Hexagonal LaAlSiO from first principles

This crystal was built from LaAlGeO (P63mc) by replacing Ge by Si.

r2SCAN: meta-GGA DFT (VASP), gave the structure
HSE06: hybrid DFT (VASP), at the r2SCAN geometry
PBEsol: plane-wave DFT (VASP), relaxed for itself
SevenNet-l3i5: machine-learned potential, relaxed for itself

Computing times, on virtual CPUs of a shared AMD EPYC server
Method | k-points | One run
r2SCAN (VASP) | 8×8×3 | 3.2 min on 1 CPU
PBEsol (VASP) | 8×8×3 | 1.7 min on 1 CPU
r2SCAN+rVV10 (VASP) | 8×8×3 | 3.7 min on 2 CPUs
HSEsol (VASP) | 4×4×2 | 7.9 min on 6 CPUs
HSE06 (VASP) | 4×4×2 | 7 min on 6 CPUs
SevenNet-l3i5 | n/a | under 1 s on 1 CPU
One run is the wall time to compute the 8-atom cell from scratch, at fixed geometry with those k-points, plus any analysis of its bands, orbitals and charges, which differs between methods. Semilocal runs correct the energies, forces and stresses of HSEsol (VASP) and HSE06 (VASP) for a coarse k-mesh, and a single run's time leaves them out.

The HSE06 k-mesh is coarse, which can put its gap about 0.05 eV off.

The crystal is hexagonal (P63mc). Its primitive cell in fractional coordinates:
a, b, c = 4.122, 4.122, 10.748 Å; α, β, γ = 90°, 90°, 120°
O 0 0 0.0648
O 0 0 0.5648
Al 0 0 0.234
Al 0 0 0.734
Si 0.3333 0.6667 0.3031
Si 0.6667 0.3333 0.8031
La 0.3333 0.6667 0.9999
La 0.6667 0.3333 0.4999

La has 3 O at 2.48 Å; Al has 1 O at 1.82 and 3 Si at 2.49 Å.

At 0 K, PBEsol finds no imaginary vibration at the zone centre.

Band gap (eV): r2SCAN gives 0.68, HSE06 gives 0.94, PBEsol gives 0.44
Formation energy (eV/atom): r2SCAN gives −1.846, PBEsol gives −1.691, SevenNet-l3i5 gives −1.710
Volume per atom (Å³): r2SCAN gives 19.77, PBEsol gives 19.30, SevenNet-l3i5 gives 19.53
Bulk modulus (GPa): r2SCAN gives 94, PBEsol gives 94, SevenNet-l3i5 gives 97
Harmonic-mean electron mass (m_e): r2SCAN gives 0.307, HSE06 gives 0.281, PBEsol gives 0.284
Harmonic-mean hole mass (m_e): r2SCAN gives 0.61, HSE06 gives 0.54, PBEsol gives 0.70
Shear modulus (GPa): r2SCAN gives 63, PBEsol gives 61, SevenNet-l3i5 gives 41

In r2SCAN the gap is indirect; the valence edge is mainly Si p.